Relaxed structures from a DFT study of interstitial C in Al2O3 (R-3c)

They can include metastable forms and reference structures, such as a clean host or a free molecule. Learned potentials proposed many of the starting structures, and made any amorphous part.

A periodic cell (Al32CO48, charge +2), relaxed in r2SCAN:
81
Lattice="-4.7595 -8.2436 0 -9.5189 0 0 -4.7595 -2.7479 -8.6638" pbc="T T T"
Al -14.285 -8.255 -8.377
Al -9.527 -8.249 -8.379
Al -11.929 -4.132 -8.417
Al -7.157 -4.138 -8.381
O -13.372 -9.632 -7.598
O -8.608 -9.615 -7.566
O -15.937 -8.367 -7.6
O -11.206 -8.383 -7.605
O -13.574 -6.769 -7.591
O -11.054 -5.529 -7.587
O -13.562 -4.245 -7.59
O -6.429 -2.654 -7.569
O -11.196 -2.623 -7.627
O -8.816 -6.741 -7.494
O -6.239 -5.508 -7.543
O -8.827 -4.252 -7.536
Al -7.138 -6.91 -6.767
Al -9.56 -2.737 -6.779
Al -11.962 -6.935 -6.743
Al -4.76 -2.751 -6.742
Al -16.668 -9.608 -6.258
Al -11.915 -9.636 -6.271
Al -14.265 -5.5 -6.261
Al -9.799 -5.466 -6.232
O -10.564 -6.982 -5.471
O -10.421 -3.879 -5.507
O -15.017 -9.693 -5.439
O -10.27 -9.746 -5.402
O -12.655 -8.178 -5.42
O -7.85 -8.084 -5.41
O -15.141 -6.895 -5.412
O -12.646 -5.618 -5.4
O -5.417 -3.993 -5.414
O -8.073 -2.761 -5.411
O -12.835 -2.697 -5.388
O -7.592 -5.53 -5.241
Al -14.236 -8.279 -4.572
Al -9.541 -8.252 -4.638
Al -11.962 -4.111 -4.563
Al -6.965 -3.955 -4.561
C -8.821 -5.493 -4.524
Al -9.611 -2.711 -4.189
Al -11.911 -6.884 -4.094
Al -6.897 -6.874 -4.072
Al -4.705 -2.689 -4.076
O -8.751 -6.625 -3.583
O -8.71 -4.347 -3.56
O -8.804 -1.314 -3.263
O -6.194 -8.259 -3.217
O -10.935 -8.232 -3.219
O -13.541 -7.01 -3.233
O -11.192 -5.387 -3.247
O -6.347 -5.349 -3.168
O -3.842 -4.089 -3.22
O -6.403 -2.857 -3.222
O -11.18 -2.848 -3.23
O -4.026 -1.156 -3.235
Al -4.7 -5.513 -2.363
Al -7.181 -1.391 -2.408
Al -2.374 -1.362 -2.373
Al -9.628 -5.496 -2.276
Al -14.289 -8.257 -1.9
Al -11.927 -4.094 -1.915
Al -9.6 -8.375 -1.819
Al -7.022 -4.164 -1.818
O -12.636 -8.391 -1.093
O -7.909 -8.33 -1.107
O -10.239 -6.798 -1.111
O -5.484 -6.77 -1.066
O -12.806 -5.496 -1.067
O -8.087 -5.498 -1.126
O -10.269 -4.236 -1.085
O -7.913 -2.707 -1.143
O -3.127 -2.619 -1.057
O -10.464 -1.379 -1.059
O -5.434 -4.246 -1.013
O -5.727 -1.453 -1.044
Al -11.92 -6.888 -0.242
Al -7.142 -6.882 -0.245
Al -9.536 -2.754 -0.24
Al -4.748 -2.769 -0.172

A periodic cell (Al32CO48, charge +4), relaxed in r2SCAN:
81
Lattice="-4.7595 -8.2436 0 -9.5189 0 0 -4.7595 -2.7479 -8.6638" pbc="T T T"
Al -14.25 -8.249 -8.422
Al -11.887 -4.107 -8.377
Al -7.139 -4.128 -8.4
Al -9.532 -8.21 -8.331
O -13.34 -9.607 -7.59
O -8.552 -9.563 -7.588
O -11.167 -8.36 -7.556
O -15.899 -8.347 -7.59
O -13.518 -6.756 -7.608
O -8.794 -6.741 -7.587
O -10.983 -5.493 -7.592
O -6.211 -5.503 -7.566
O -8.785 -4.229 -7.576
O -11.165 -2.627 -7.569
O -13.569 -4.23 -7.545
O -6.393 -2.668 -7.517
Al -4.702 -2.665 -6.882
Al -7.144 -6.888 -6.778
Al -9.515 -2.719 -6.765
Al -11.896 -6.87 -6.735
Al -16.625 -9.593 -6.27
Al -11.899 -9.573 -6.261
Al -14.263 -5.612 -6.317
Al -9.552 -5.511 -6.321
O -15.035 -9.729 -5.379
O -10.22 -9.723 -5.427
O -7.89 -8.155 -5.428
O -12.63 -8.115 -5.403
O -15.21 -6.908 -5.413
O -10.471 -6.828 -5.418
O -7.915 -5.68 -5.433
O -12.655 -5.599 -5.417
O -10.188 -4.008 -5.41
O -12.845 -2.786 -5.437
O -8.104 -2.648 -5.437
O -5.65 -4.281 -5.223
Al -7.539 -4.121 -4.781
Al -11.823 -4.16 -4.665
Al -14.262 -8.249 -4.566
Al -9.539 -8.124 -4.584
Al -7.139 -6.978 -4.162
Al -4.576 -2.42 -4.186
Al -11.922 -6.864 -4.09
Al -9.597 -2.683 -4.059
C -5.527 -4.34 -3.848
O -4.221 -4.222 -3.425
O -6.208 -3.152 -3.412
O -10.965 -8.244 -3.261
O -8.762 -6.936 -3.269
O -6.208 -5.396 -3.264
O -8.555 -4.105 -3.258
O -11.28 -2.892 -3.257
O -6.202 -8.241 -3.223
O -13.529 -7.002 -3.202
O -11.237 -5.333 -3.243
O -8.772 -1.274 -3.22
O -3.977 -1.157 -3.213
Al -9.514 -5.502 -2.418
Al -2.367 -1.353 -2.355
Al -7.182 -1.206 -2.297
Al -4.647 -5.663 -2.171
Al -14.301 -8.28 -1.901
Al -9.485 -8.215 -1.899
Al -11.762 -4.1 -1.817
Al -7.18 -4.109 -1.781
O -7.848 -8.363 -1.051
O -10.237 -6.741 -1.102
O -8.024 -5.524 -1.107
O -12.766 -5.446 -1.069
O -5.488 -4.263 -1.077
O -10.154 -4.222 -1.087
O -3.121 -2.664 -1.113
O -7.842 -2.588 -1.105
O -10.444 -1.402 -1.075
O -5.684 -1.377 -1.129
O -12.648 -8.322 -1.03
O -5.464 -6.798 -1.013
Al -4.758 -2.742 -0.264
Al -7.139 -6.886 -0.217
Al -11.86 -6.846 -0.227
Al -9.498 -2.73 -0.233

A periodic cell (Al32CO48), relaxed in r2SCAN:
81
Lattice="-4.7595 -8.2436 0 -9.5189 0 0 -4.7595 -2.7479 -8.6638" pbc="T T T"
Al -14.266 -8.256 -8.406
Al -9.499 -8.222 -8.429
Al -11.889 -4.126 -8.392
Al -7.105 -4.129 -8.366
O -6.38 -2.563 -7.659
O -13.354 -9.618 -7.56
O -8.573 -9.589 -7.582
O -15.913 -8.368 -7.567
O -11.138 -8.354 -7.58
O -13.476 -6.798 -7.579
O -8.773 -6.751 -7.565
O -6.177 -5.581 -7.621
O -10.947 -5.496 -7.563
O -13.549 -4.228 -7.563
O -11.168 -2.639 -7.56
O -8.76 -4.222 -7.526
Al -4.733 -2.674 -6.8
Al -11.813 -6.907 -6.719
Al -7.128 -6.88 -6.727
Al -9.532 -2.74 -6.703
Al -14.139 -5.687 -6.274
Al -16.658 -9.612 -6.239
Al -11.905 -9.64 -6.236
Al -9.518 -5.503 -6.224
O -6.228 -3.9 -5.86
O -10.243 -9.763 -5.403
O -15.056 -9.718 -5.377
O -12.614 -8.157 -5.394
O -7.872 -8.15 -5.398
O -15.203 -6.942 -5.421
O -10.395 -6.917 -5.402
O -12.497 -5.682 -5.414
O -10.264 -4.016 -5.386
O -12.826 -2.77 -5.419
O -7.917 -5.638 -5.347
O -8.189 -2.666 -5.343
C -5.185 -4.264 -5.136
Al -9.505 -8.274 -4.555
Al -14.271 -8.256 -4.546
Al -11.907 -4.148 -4.545
Al -7.359 -4.068 -4.474
Al -11.866 -6.885 -4.077
Al -7.141 -6.876 -4.085
Al -9.59 -2.701 -4.056
Al -4.75 -2.755 -3.954
O -6.404 -5.347 -3.273
O -10.967 -8.255 -3.226
O -6.22 -8.229 -3.216
O -13.538 -6.967 -3.249
O -8.779 -6.99 -3.216
O -11.146 -5.4 -3.225
O -8.652 -4.094 -3.193
O -11.18 -2.842 -3.209
O -6.466 -2.837 -3.202
O -4.024 -1.262 -3.211
O -8.809 -1.241 -3.208
O -3.757 -4.117 -3.137
Al -9.519 -5.511 -2.38
Al -4.737 -5.489 -2.397
Al -7.155 -1.352 -2.369
Al -2.374 -1.36 -2.354
Al -14.28 -8.228 -1.908
Al -9.51 -8.244 -1.899
Al -11.877 -4.118 -1.878
Al -7.127 -4.097 -1.87
O -7.866 -8.352 -1.064
O -12.623 -8.344 -1.064
O -10.233 -6.765 -1.06
O -5.476 -6.73 -1.098
O -8.04 -5.497 -1.081
O -10.226 -4.248 -1.062
O -5.472 -4.214 -1.068
O -10.428 -1.365 -1.061
O -5.673 -1.369 -1.052
O -12.8 -5.499 -1.05
O -7.868 -2.626 -1.041
O -3.091 -2.623 -1.037
Al -11.879 -6.866 -0.223
Al -7.125 -6.863 -0.242
Al -9.521 -2.746 -0.231
Al -4.736 -2.73 -0.205

A periodic cell (Al32CO48, charge -2), relaxed in r2SCAN:
81
Lattice="-4.7595 -8.2436 0 -9.5189 0 0 -4.7595 -2.7479 -8.6638" pbc="T T T"
Al -14.281 -8.208 -8.412
Al -9.534 -8.192 -8.433
Al -7.152 -4.107 -8.435
Al -11.991 -4.029 -8.099
O -13.822 -4.175 -7.775
O -8.619 -9.542 -7.69
O -11.038 -2.485 -7.686
O -13.351 -9.576 -7.577
O -15.924 -8.283 -7.572
O -11.18 -8.324 -7.579
O -13.549 -6.719 -7.56
O -8.803 -6.724 -7.573
O -10.975 -5.513 -7.555
O -6.28 -5.503 -7.607
O -8.795 -4.207 -7.573
O -6.448 -2.597 -7.589
Al -4.777 -2.639 -6.764
Al -11.912 -6.878 -6.673
Al -7.149 -6.821 -6.728
Al -9.499 -2.72 -6.712
Al -16.596 -9.52 -6.255
Al -14.257 -5.446 -6.252
O -12.259 -3.894 -6.268
Al -11.913 -9.61 -6.249
Al -9.512 -5.483 -6.232
C -12.802 -2.697 -5.508
O -14.928 -9.689 -5.411
O -10.313 -9.667 -5.415
O -12.623 -8.186 -5.385
O -7.878 -8.061 -5.423
O -15.205 -6.858 -5.407
O -10.433 -6.867 -5.39
O -7.867 -5.588 -5.397
O -5.554 -4.051 -5.411
O -8.029 -2.731 -5.402
O -12.711 -5.825 -5.263
O -10.092 -4.012 -5.322
Al -9.517 -8.257 -4.569
Al -14.264 -8.221 -4.553
Al -11.865 -4.165 -4.576
Al -7.142 -4.106 -4.55
Al -7.141 -6.855 -4.098
Al -4.709 -2.807 -4.149
Al -9.502 -2.735 -4.067
Al -11.906 -6.909 -4.038
O -6.23 -8.241 -3.269
O -4.034 -1.25 -3.265
O -10.98 -8.243 -3.206
O -13.56 -7.018 -3.186
O -8.787 -6.967 -3.241
O -11.159 -5.393 -3.24
O -6.415 -5.392 -3.225
O -3.845 -4.165 -3.193
O -8.574 -4.114 -3.214
O -11.128 -2.875 -3.188
O -6.389 -2.859 -3.232
O -8.778 -1.268 -3.205
Al -9.516 -5.486 -2.397
Al -4.766 -5.509 -2.39
Al -2.394 -1.377 -2.437
Al -7.125 -1.387 -2.3
Al -14.28 -8.252 -1.901
Al -9.533 -8.236 -1.915
Al -11.914 -4.104 -1.929
Al -7.138 -4.104 -1.911
O -12.632 -8.345 -1.051
O -7.889 -8.33 -1.082
O -10.245 -6.713 -1.107
O -5.518 -6.749 -1.092
O -12.816 -5.472 -1.089
O -8.064 -5.477 -1.067
O -10.254 -4.222 -1.075
O -5.498 -4.225 -1.062
O -7.88 -2.649 -1.07
O -3.144 -2.623 -1.086
O -10.508 -1.364 -1.137
O -5.666 -1.362 -1.079
Al -11.901 -6.843 -0.25
Al -9.552 -2.72 -0.277
Al -7.153 -6.852 -0.23
Al -4.797 -2.71 -0.227

A periodic cell (Al32CO48, charge -1, atomic moments summing to 0.7 μB), relaxed in r2SCAN:
81
Lattice="-4.7595 -8.2436 0 -9.5189 0 0 -4.7595 -2.7479 -8.6638" pbc="T T T"
Al -14.28 -8.218 -8.421
Al -9.536 -8.205 -8.428
Al -7.159 -4.109 -8.432
Al -11.939 -4.031 -8.224
O -8.612 -9.569 -7.671
O -13.721 -4.211 -7.705
O -11.051 -2.484 -7.702
O -13.353 -9.586 -7.578
O -15.936 -8.265 -7.596
O -11.179 -8.332 -7.576
O -13.554 -6.74 -7.57
O -8.811 -6.725 -7.574
O -6.255 -5.485 -7.595
O -8.802 -4.212 -7.57
O -6.442 -2.611 -7.593
O -10.997 -5.48 -7.535
Al -4.803 -2.665 -6.773
Al -11.916 -6.875 -6.694
Al -7.157 -6.803 -6.734
Al -9.51 -2.721 -6.719
Al -11.913 -9.609 -6.251
Al -16.619 -9.463 -6.315
Al -14.283 -5.481 -6.259
Al -9.515 -5.488 -6.226
O -12.241 -3.71 -6.152
O -14.97 -9.706 -5.423
O -10.287 -9.693 -5.419
O -12.628 -8.18 -5.387
O -7.885 -8.042 -5.431
O -15.205 -6.86 -5.409
O -10.441 -6.875 -5.394
O -7.856 -5.572 -5.407
O -5.502 -4.012 -5.425
O -8.04 -2.732 -5.406
C -12.776 -2.633 -5.438
O -12.7 -5.784 -5.307
O -10.119 -4.041 -5.313
Al -9.514 -8.254 -4.569
Al -14.28 -8.238 -4.561
Al -7.129 -4.097 -4.56
Al -11.872 -4.249 -4.504
Al -11.912 -6.933 -4.054
Al -7.142 -6.851 -4.096
Al -4.715 -2.786 -4.08
Al -9.512 -2.749 -4.073
O -6.232 -8.245 -3.265
O -10.98 -8.259 -3.215
O -13.561 -7.016 -3.203
O -8.788 -6.97 -3.247
O -11.168 -5.426 -3.221
O -6.408 -5.382 -3.239
O -3.839 -4.174 -3.194
O -8.575 -4.112 -3.218
O -11.155 -2.884 -3.21
O -6.388 -2.857 -3.233
O -8.791 -1.273 -3.22
O -4.041 -1.246 -3.238
Al -9.508 -5.489 -2.404
Al -4.772 -5.518 -2.39
Al -2.392 -1.375 -2.427
Al -7.137 -1.389 -2.333
Al -14.287 -8.252 -1.912
Al -9.531 -8.238 -1.912
Al -11.914 -4.108 -1.899
Al -7.139 -4.107 -1.911
O -12.639 -8.35 -1.062
O -7.883 -8.338 -1.08
O -5.515 -6.752 -1.091
O -10.241 -6.717 -1.11
O -12.828 -5.477 -1.081
O -8.061 -5.481 -1.074
O -10.252 -4.22 -1.082
O -5.5 -4.221 -1.061
O -7.87 -2.64 -1.069
O -3.14 -2.623 -1.078
O -10.485 -1.369 -1.113
O -5.688 -1.359 -1.059
Al -11.899 -6.844 -0.282
Al -9.533 -2.729 -0.27
Al -7.155 -6.854 -0.237
Al -4.795 -2.717 -0.221

A periodic cell (Al32CO48, charge +1, atomic moments summing to 0.7 μB), relaxed in r2SCAN:
81
Lattice="-4.7595 -8.2436 0 -9.5189 0 0 -4.7595 -2.7479 -8.6638" pbc="T T T"
Al -14.299 -8.257 -8.421
Al -9.518 -8.228 -8.371
Al -11.931 -4.113 -8.438
Al -7.152 -4.127 -8.384
O -13.369 -9.62 -7.599
O -8.61 -9.601 -7.562
O -11.2 -8.375 -7.602
O -15.947 -8.345 -7.59
O -13.589 -6.771 -7.599
O -11.08 -5.532 -7.628
O -13.563 -4.24 -7.589
O -8.838 -4.239 -7.56
O -11.205 -2.606 -7.629
O -6.417 -2.649 -7.554
O -8.819 -6.722 -7.492
O -6.238 -5.503 -7.543
Al -9.562 -2.725 -6.794
Al -11.983 -6.936 -6.748
Al -7.141 -6.891 -6.726
Al -4.753 -2.74 -6.735
Al -16.675 -9.594 -6.252
Al -11.91 -9.626 -6.259
Al -14.286 -5.504 -6.256
Al -9.844 -5.448 -6.295
O -10.57 -6.965 -5.469
O -10.489 -3.839 -5.547
O -15.02 -9.675 -5.443
O -10.269 -9.727 -5.389
O -12.672 -8.169 -5.424
O -7.868 -8.077 -5.39
O -15.166 -6.89 -5.392
O -12.658 -5.619 -5.414
O -5.406 -3.983 -5.405
O -8.072 -2.756 -5.419
O -12.843 -2.692 -5.397
O -7.522 -5.545 -5.22
C -8.793 -5.27 -4.762
Al -14.265 -8.251 -4.566
Al -9.532 -8.217 -4.574
Al -11.974 -4.113 -4.571
Al -6.954 -3.949 -4.543
Al -9.613 -2.701 -4.198
Al -11.915 -6.89 -4.104
Al -4.703 -2.697 -4.072
Al -7.038 -6.904 -3.98
O -8.706 -4.339 -3.618
O -11.183 -5.4 -3.269
O -8.799 -1.315 -3.26
O -6.192 -8.284 -3.207
O -10.977 -8.248 -3.238
O -13.545 -7.008 -3.233
O -8.743 -7.038 -3.183
O -3.841 -4.114 -3.229
O -11.174 -2.864 -3.239
O -6.399 -2.861 -3.205
O -4.018 -1.259 -3.217
O -6.37 -5.354 -3.139
Al -9.569 -5.582 -2.377
Al -4.708 -5.521 -2.366
Al -7.159 -1.372 -2.41
Al -2.375 -1.395 -2.365
Al -14.289 -8.267 -1.903
Al -9.52 -8.284 -1.903
Al -11.894 -4.124 -1.926
Al -7.021 -4.159 -1.801
O -12.643 -8.38 -1.089
O -10.257 -6.779 -1.079
O -5.478 -6.77 -1.061
O -12.806 -5.495 -1.068
O -8.07 -5.491 -1.107
O -10.233 -4.25 -1.125
O -7.9 -2.69 -1.14
O -3.099 -2.652 -1.054
O -10.446 -1.391 -1.058
O -5.699 -1.398 -1.072
O -7.871 -8.379 -1.049
O -5.422 -4.233 -1.014
Al -11.917 -6.88 -0.243
Al -7.137 -6.885 -0.24
Al -9.533 -2.766 -0.246
Al -4.736 -2.734 -0.215

A periodic cell (Al32CO48, charge +3, atomic moments summing to 0.7 μB), relaxed in r2SCAN:
81
Lattice="-4.7595 -8.2436 0 -9.5189 0 0 -4.7595 -2.7479 -8.6638" pbc="T T T"
Al -9.526 -8.263 -8.415
Al -11.928 -4.14 -8.428
Al -7.15 -4.129 -8.41
Al -14.263 -8.258 -8.314
O -13.354 -9.635 -7.572
O -8.603 -9.618 -7.567
O -15.925 -8.405 -7.584
O -11.183 -8.366 -7.594
O -13.572 -6.76 -7.562
O -8.79 -6.746 -7.555
O -11.027 -5.534 -7.622
O -13.563 -4.251 -7.598
O -8.821 -4.238 -7.593
O -11.193 -2.656 -7.597
O -6.426 -2.649 -7.582
O -6.267 -5.5 -7.527
Al -7.119 -6.954 -6.831
Al -4.76 -2.758 -6.761
Al -9.544 -2.748 -6.778
Al -11.925 -6.902 -6.74
Al -9.665 -5.471 -6.387
Al -16.667 -9.628 -6.255
Al -11.903 -9.627 -6.278
Al -14.257 -5.496 -6.265
O -10.301 -3.985 -5.466
O -10.26 -9.757 -5.415
O -15.01 -9.705 -5.438
O -12.607 -8.144 -5.415
O -7.859 -8.058 -5.401
O -15.204 -6.86 -5.426
O -10.441 -6.876 -5.446
O -12.621 -5.617 -5.404
O -5.426 -4.004 -5.434
O -8.067 -2.752 -5.396
O -12.817 -2.721 -5.393
O -7.958 -5.437 -5.269
Al -9.556 -8.28 -4.653
Al -14.22 -8.261 -4.581
Al -11.924 -4.124 -4.569
Al -6.96 -3.95 -4.594
C -8.839 -5.451 -4.208
Al -9.599 -2.684 -4.175
Al -11.899 -6.865 -4.084
Al -6.926 -6.93 -4.089
Al -4.695 -2.705 -4.08
O -8.731 -6.604 -3.455
O -8.733 -4.317 -3.4
O -13.551 -7.001 -3.256
O -6.4 -5.355 -3.261
O -8.793 -1.298 -3.269
O -4.021 -1.154 -3.255
O -6.188 -8.276 -3.234
O -10.918 -8.216 -3.238
O -11.186 -5.394 -3.205
O -3.842 -4.105 -3.236
O -11.17 -2.861 -3.246
O -6.409 -2.864 -3.238
Al -4.728 -5.516 -2.398
Al -7.173 -1.387 -2.417
Al -2.372 -1.373 -2.389
Al -9.69 -5.502 -2.142
Al -14.285 -8.26 -1.907
Al -11.95 -4.1 -1.916
Al -9.592 -8.373 -1.825
Al -7.06 -4.163 -1.837
O -12.634 -8.389 -1.096
O -7.903 -8.325 -1.122
O -10.246 -6.828 -1.062
O -5.501 -6.767 -1.095
O -12.818 -5.509 -1.07
O -8.101 -5.491 -1.087
O -5.453 -4.261 -1.065
O -7.922 -2.705 -1.148
O -3.133 -2.615 -1.09
O -5.735 -1.453 -1.078
O -10.465 -1.382 -1.069
O -10.309 -4.234 -1.023
Al -4.758 -2.774 -0.257
Al -11.927 -6.904 -0.234
Al -7.142 -6.882 -0.245
Al -9.537 -2.747 -0.239

A periodic cell (Al32CO48, charge +4), relaxed in r2SCAN:
81
Lattice="-4.7595 -8.2436 0 -9.5189 0 0 -4.7595 -2.7479 -8.6638" pbc="T T T"
Al -7.13 -4.104 -8.457
Al -14.249 -8.203 -8.437
Al -11.932 -4.099 -8.418
O -13.367 -9.618 -7.603
O -11.196 -8.331 -7.639
O -13.557 -6.722 -7.572
O -10.902 -5.521 -7.594
O -6.175 -5.424 -7.61
O -8.774 -4.339 -7.578
O -13.545 -4.18 -7.56
O -11.17 -2.609 -7.605
O -6.415 -2.614 -7.594
O -8.816 -9.401 -7.475
O -15.957 -8.361 -7.545
O -8.78 -7.194 -7.388
C -8.607 -8.318 -6.797
Al -11.896 -6.87 -6.754
Al -9.424 -2.786 -6.764
Al -6.862 -6.736 -6.725
Al -4.867 -2.83 -6.648
Al -11.924 -9.597 -6.267
Al -16.424 -9.858 -6.195
Al -14.183 -5.459 -6.25
Al -9.575 -5.428 -6.156
O -8.054 -8.361 -5.628
O -7.859 -5.703 -5.453
O -8.049 -2.768 -5.45
O -14.913 -9.72 -5.391
O -10.287 -9.723 -5.398
O -12.615 -8.109 -5.429
O -15.195 -6.862 -5.393
O -10.418 -6.882 -5.413
O -12.584 -5.587 -5.416
O -10.268 -3.954 -5.418
O -5.49 -4.031 -5.392
O -12.831 -2.743 -5.444
Al -14.242 -8.228 -4.561
Al -7.146 -4.093 -4.58
Al -11.901 -4.104 -4.539
Al -9.694 -8.259 -4.425
Al -11.925 -6.826 -4.097
Al -9.512 -2.72 -4.064
Al -4.786 -2.733 -4.053
Al -7.11 -6.758 -3.966
O -6.277 -8.232 -3.326
O -13.571 -6.964 -3.274
O -8.79 -6.985 -3.289
O -6.406 -5.302 -3.256
O -8.604 -4.113 -3.278
O -3.831 -4.088 -3.266
O -11.185 -2.832 -3.255
O -4.066 -1.238 -3.252
O -11.034 -8.186 -3.204
O -11.18 -5.363 -3.241
O -6.436 -2.813 -3.25
O -8.804 -1.226 -3.231
Al -4.74 -5.465 -2.547
Al -9.526 -5.461 -2.419
Al -2.391 -1.355 -2.43
Al -7.173 -1.341 -2.407
Al -14.3 -8.233 -1.935
Al -9.517 -8.2 -1.908
Al -11.904 -4.096 -1.919
Al -7.176 -4.062 -1.943
O -5.581 -6.75 -1.177
O -7.9 -8.371 -1.081
O -10.205 -6.711 -1.104
O -12.878 -5.489 -1.073
O -8.063 -5.463 -1.107
O -10.266 -4.214 -1.068
O -5.495 -4.128 -1.129
O -7.878 -2.586 -1.072
O -10.47 -1.35 -1.109
O -5.742 -1.27 -1.092
O -12.691 -8.275 -1.021
O -3.148 -2.657 -1.048
Al -11.811 -6.827 -0.376
Al -4.835 -2.588 -0.36
Al -7.214 -6.882 -0.264
Al -9.528 -2.712 -0.272
Al -5.007 -5.472 -0.087

A periodic cell (Al32CO48, charge +4), relaxed in r2SCAN:
81
Lattice="-4.7595 -8.2436 0 -9.5189 0 0 -4.7595 -2.7479 -8.6638" pbc="T T T"
Al -7.257 -4.085 -8.548
Al -14.029 -8.327 -8.383
Al -11.898 -4.131 -8.414
Al -9.604 -8.219 -8.316
O -6.588 -5.939 -7.916
O -15.792 -8.134 -7.716
O -13.338 -9.692 -7.554
O -8.544 -9.571 -7.587
O -11.234 -8.382 -7.568
O -13.587 -6.729 -7.584
O -11.022 -5.502 -7.576
O -13.634 -4.276 -7.568
O -8.81 -4.257 -7.596
O -6.428 -2.693 -7.631
O -8.889 -6.786 -7.478
O -11.196 -2.606 -7.546
Al -4.831 -2.772 -6.756
Al -11.911 -6.885 -6.707
Al -9.529 -2.779 -6.721
Al -7.328 -6.868 -6.48
Al -11.949 -9.635 -6.226
Al -9.603 -5.495 -6.249
Al -16.749 -9.739 -6.131
Al -14.214 -5.527 -6.143
O -5.586 -4.082 -5.475
O -10.288 -9.764 -5.44
O -15.063 -9.697 -5.447
O -7.892 -8.192 -5.383
O -12.685 -8.131 -5.412
O -10.487 -6.88 -5.385
O -15.267 -6.839 -5.416
O -12.617 -5.631 -5.395
O -7.962 -5.605 -5.364
O -10.283 -3.999 -5.429
O -12.916 -2.831 -5.423
O -8.114 -2.756 -5.392
Al -11.909 -4.148 -4.654
Al -9.592 -8.271 -4.564
Al -14.32 -8.243 -4.575
Al -7.206 -4.121 -4.571
Al -11.93 -6.877 -4.067
Al -4.83 -2.751 -4.102
Al -9.542 -2.732 -4.084
Al -7.201 -6.881 -4.003
O -3.935 -4.17 -3.28
O -6.455 -2.881 -3.254
O -11.234 -2.805 -3.32
O -4.085 -1.263 -3.287
O -11.019 -8.239 -3.23
O -6.226 -8.207 -3.229
O -8.842 -7.011 -3.248
O -13.563 -6.929 -3.201
O -6.53 -5.378 -3.246
O -11.227 -5.343 -3.212
O -8.698 -4.107 -3.177
O -8.83 -1.244 -3.242
Al -9.554 -5.56 -2.465
Al -4.937 -5.501 -2.504
Al -2.436 -1.313 -2.466
Al -7.162 -1.376 -2.425
Al -12.037 -3.961 -2.185
Al -9.558 -8.256 -1.928
Al -14.283 -8.249 -1.926
Al -7.171 -4.107 -1.925
O -3.208 -2.57 -1.201
O -12.655 -8.352 -1.061
O -7.877 -8.311 -1.129
O -10.248 -6.721 -1.055
O -5.389 -6.708 -1.064
O -8.063 -5.495 -1.075
O -5.453 -4.274 -1.085
O -7.859 -2.63 -1.088
O -10.473 -1.398 -1.07
O -5.718 -1.357 -1.068
O -10.367 -4.164 -0.978
O -12.4 -5.048 -0.72
Al -9.424 -2.651 -0.259
Al -4.809 -2.741 -0.251
Al -11.859 -6.987 -0.204
Al -7.077 -6.903 -0.25
C -11.346 -4.418 -0.004

A periodic cell (Al32CO48, charge +3, atomic moments summing to 0.7 μB), relaxed in r2SCAN:
81
Lattice="-4.7595 -8.2436 0 -9.5189 0 0 -4.7595 -2.7479 -8.6638" pbc="T T T"
Al -9.506 -8.253 -8.417
Al -14.263 -8.209 -8.419
Al -7.161 -4.106 -8.418
Al -11.897 -4.108 -7.93
O -13.357 -9.602 -7.593
O -8.6 -9.635 -7.561
O -15.915 -8.335 -7.564
O -11.165 -8.34 -7.593
O -8.788 -6.758 -7.564
O -13.518 -6.731 -7.563
O -6.227 -5.475 -7.563
O -8.812 -4.2 -7.561
O -6.409 -2.624 -7.591
O -10.947 -5.51 -7.522
O -13.585 -4.229 -7.521
O -11.157 -2.585 -7.522
Al -11.871 -6.883 -6.706
Al -7.136 -6.857 -6.737
Al -9.506 -2.7 -6.706
Al -4.793 -2.744 -6.706
Al -11.897 -9.603 -6.445
Al -16.664 -9.582 -6.215
Al -14.293 -5.498 -6.213
Al -9.493 -5.487 -6.213
O -15.009 -9.727 -5.41
O -7.869 -8.114 -5.406
O -15.201 -6.861 -5.406
O -10.445 -6.848 -5.409
O -12.618 -5.611 -5.401
O -7.859 -5.596 -5.404
O -10.238 -3.984 -5.4
O -5.477 -3.996 -5.409
O -12.835 -2.734 -5.4
O -10.362 -9.688 -5.324
O -12.592 -8.234 -5.324
O -7.977 -2.647 -5.323
Al -14.339 -8.229 -4.577
Al -9.483 -8.178 -4.576
Al -7.109 -4.163 -4.576
Al -11.898 -4.109 -4.526
Al -7.136 -6.858 -4.071
Al -11.884 -6.775 -4.055
Al -9.593 -2.765 -4.055
Al -4.693 -2.785 -4.055
Al -7.136 -1.36 -3.89
O -10.964 -8.181 -3.297
O -6.371 -2.879 -3.297
O -8.834 -1.264 -3.297
O -6.232 -8.238 -3.242
O -13.528 -7.002 -3.23
O -8.784 -6.948 -3.243
O -6.393 -5.382 -3.243
O -11.145 -5.339 -3.226
O -8.576 -4.075 -3.231
O -3.822 -4.144 -3.226
O -11.206 -2.84 -3.226
O -4.067 -1.248 -3.23
Al -9.498 -5.456 -2.394
Al -4.744 -5.514 -2.393
Al -2.409 -1.358 -2.392
Al -14.298 -8.268 -1.966
Al -9.537 -8.194 -1.968
Al -7.094 -4.108 -1.968
Al -11.897 -4.108 -1.888
C -7.136 -1.361 -1.468
O -7.903 -8.351 -1.087
O -5.461 -6.774 -1.088
O -10.251 -6.75 -1.077
O -12.808 -5.513 -1.063
O -8.048 -5.446 -1.089
O -10.225 -4.198 -1.063
O -5.486 -4.215 -1.077
O -3.138 -2.618 -1.062
O -10.433 -1.365 -1.075
O -12.587 -8.477 -1.02
O -7.765 -2.521 -1.02
O -5.814 -1.325 -1.022
Al -7.137 -6.856 -0.332
Al -11.851 -6.812 -0.185
Al -4.74 -2.797 -0.183
Al -9.579 -2.72 -0.182
